Relaxed structures: Ni2Ag2Cu3Al3

Hydrostatic pressure was applied to Ni2Ag2Cu3Al3. The atoms and the lattice relaxed at each pressure.

Ni2Ag2Cu3Al3 (Cm), relaxed in PBEsol (VASP):
{"group": "Cm", "cell": {"a": 12.509, "b": 3.877, "c": 5.998, "beta": 110.05}, "sites": [["Ag", "2a", 0.2701, 0, 0.2926], ["Ag", "2a", 0.4228, 0.5, 0.5315], ["Al", "2a", 0.0712, 0.5, 0.7748], ["Al", "2a", 0.3196, 0.5, 0.0171], ["Al", "2a", 0.4928, 0, 0.2283], ["Cu", "2a", 0.0252, 0, 0.9945], ["Cu", "2a", 0.1023, 0, 0.4286], ["Cu", "2a", 0.2256, 0.5, 0.5835], ["Ni", "2a", 0.1921, 0, 0.8393], ["Ni", "2a", 0.3784, 0, 0.8099]]}

Ni2Ag2Cu3Al3 (Cm), at 3 GPa, relaxed in r2SCAN (VASP):
{"group": "Cm", "cell": {"a": 12.427, "b": 3.872, "c": 6.007, "beta": 110.7}, "sites": [["Ag", "2a", 0.2696, 0, 0.2912], ["Ag", "2a", 0.423, 0.5, 0.532], ["Al", "2a", 0.0719, 0.5, 0.7774], ["Al", "2a", 0.3213, 0.5, 0.0164], ["Al", "2a", 0.4922, 0, 0.2278], ["Cu", "2a", 0.0256, 0, 0.9953], ["Cu", "2a", 0.102, 0, 0.4279], ["Cu", "2a", 0.2246, 0.5, 0.5836], ["Ni", "2a", 0.1918, 0, 0.8392], ["Ni", "2a", 0.3781, 0, 0.8093]]}

Ni2Ag2Cu3Al3 (Cm), at 3 GPa, relaxed in PBEsol (VASP):
{"group": "Cm", "cell": {"a": 12.418, "b": 3.852, "c": 5.958, "beta": 110.27}, "sites": [["Ag", "2a", 0.2699, 0, 0.2925], ["Ag", "2a", 0.4231, 0.5, 0.5307], ["Al", "2a", 0.0713, 0.5, 0.7756], ["Al", "2a", 0.3198, 0.5, 0.0185], ["Al", "2a", 0.4925, 0, 0.229], ["Cu", "2a", 0.0252, 0, 0.9947], ["Cu", "2a", 0.1025, 0, 0.4284], ["Cu", "2a", 0.2258, 0.5, 0.583], ["Ni", "2a", 0.1919, 0, 0.8397], ["Ni", "2a", 0.3779, 0, 0.808]]}

Ni2Ag2Cu3Al3 (Cm), at 6 GPa, relaxed in r2SCAN (VASP):
{"group": "Cm", "cell": {"a": 12.344, "b": 3.849, "c": 5.97, "beta": 110.89}, "sites": [["Ag", "2a", 0.0766, 0, 0.4687], ["Ag", "2a", 0.2305, 0.5, 0.7088], ["Al", "2a", 0.0081, 0.5, 0.7715], ["Al", "2a", 0.1786, 0, 0.9823], ["Al", "2a", 0.428, 0, 0.222], ["Cu", "2a", 0.2752, 0, 0.4168], ["Cu", "2a", 0.3978, 0.5, 0.5723], ["Cu", "2a", 0.4745, 0.5, 0.0046], ["Ni", "2a", 0.1223, 0.5, 0.1924], ["Ni", "2a", 0.3084, 0.5, 0.1605]]}

Ni2Ag2Cu3Al3 (Cm), at 6 GPa, relaxed in PBEsol (VASP):
{"group": "Cm", "cell": {"a": 12.336, "b": 3.829, "c": 5.923, "beta": 110.45}, "sites": [["Ag", "2a", 0.2697, 0, 0.2923], ["Ag", "2a", 0.4235, 0.5, 0.5301], ["Al", "2a", 0.0714, 0.5, 0.7763], ["Al", "2a", 0.32, 0.5, 0.0196], ["Al", "2a", 0.4922, 0, 0.2296], ["Cu", "2a", 0.0252, 0, 0.9949], ["Cu", "2a", 0.1026, 0, 0.4282], ["Cu", "2a", 0.2259, 0.5, 0.5825], ["Ni", "2a", 0.1918, 0, 0.84], ["Ni", "2a", 0.3776, 0, 0.8064]]}

Ni2Ag2Cu3Al3 (Cm), at 9 GPa, relaxed in r2SCAN (VASP):
{"group": "Cm", "cell": {"a": 12.27, "b": 3.827, "c": 5.937, "beta": 111.04}, "sites": [["Ag", "2a", 0.0763, 0, 0.4693], ["Ag", "2a", 0.2307, 0.5, 0.7089], ["Al", "2a", 0.0083, 0.5, 0.7709], ["Al", "2a", 0.1785, 0, 0.9812], ["Al", "2a", 0.4279, 0, 0.2215], ["Cu", "2a", 0.275, 0, 0.4172], ["Cu", "2a", 0.3976, 0.5, 0.5724], ["Cu", "2a", 0.4746, 0.5, 0.0045], ["Ni", "2a", 0.1226, 0.5, 0.1938], ["Ni", "2a", 0.3085, 0.5, 0.1603]]}

Ni2Ag2Cu3Al3 (Cm), at 9 GPa, relaxed in PBEsol (VASP):
{"group": "Cm", "cell": {"a": 12.259, "b": 3.809, "c": 5.893, "beta": 110.63}, "sites": [["Ag", "2a", 0.2696, 0, 0.2921], ["Ag", "2a", 0.4237, 0.5, 0.5297], ["Al", "2a", 0.0715, 0.5, 0.777], ["Al", "2a", 0.3202, 0.5, 0.0205], ["Al", "2a", 0.492, 0, 0.2301], ["Cu", "2a", 0.0251, 0, 0.9951], ["Cu", "2a", 0.1027, 0, 0.428], ["Cu", "2a", 0.226, 0.5, 0.5821], ["Ni", "2a", 0.1917, 0, 0.8402], ["Ni", "2a", 0.3773, 0, 0.8051]]}

Ni2Ag2Cu3Al3 (Cm), at 12 GPa, relaxed in r2SCAN (VASP):
{"group": "Cm", "cell": {"a": 12.202, "b": 3.807, "c": 5.906, "beta": 111.17}, "sites": [["Ag", "2a", 0.076, 0, 0.4697], ["Ag", "2a", 0.2308, 0.5, 0.7091], ["Al", "2a", 0.0085, 0.5, 0.7703], ["Al", "2a", 0.1785, 0, 0.9804], ["Al", "2a", 0.4279, 0, 0.2209], ["Cu", "2a", 0.2749, 0, 0.4176], ["Cu", "2a", 0.3975, 0.5, 0.5725], ["Cu", "2a", 0.4746, 0.5, 0.0043], ["Ni", "2a", 0.1228, 0.5, 0.195], ["Ni", "2a", 0.3086, 0.5, 0.1601]]}

Ni2Ag2Cu3Al3 (Cm), at 12 GPa, relaxed in PBEsol (VASP):
{"group": "Cm", "cell": {"a": 12.19, "b": 3.789, "c": 5.865, "beta": 110.79}, "sites": [["Ag", "2a", 0.2694, 0, 0.2919], ["Ag", "2a", 0.424, 0.5, 0.5293], ["Al", "2a", 0.0716, 0.5, 0.7778], ["Al", "2a", 0.3204, 0.5, 0.0213], ["Al", "2a", 0.4918, 0, 0.2306], ["Cu", "2a", 0.0251, 0, 0.9953], ["Cu", "2a", 0.1029, 0, 0.4279], ["Cu", "2a", 0.2261, 0.5, 0.5818], ["Ni", "2a", 0.1916, 0, 0.8403], ["Ni", "2a", 0.3771, 0, 0.804]]}
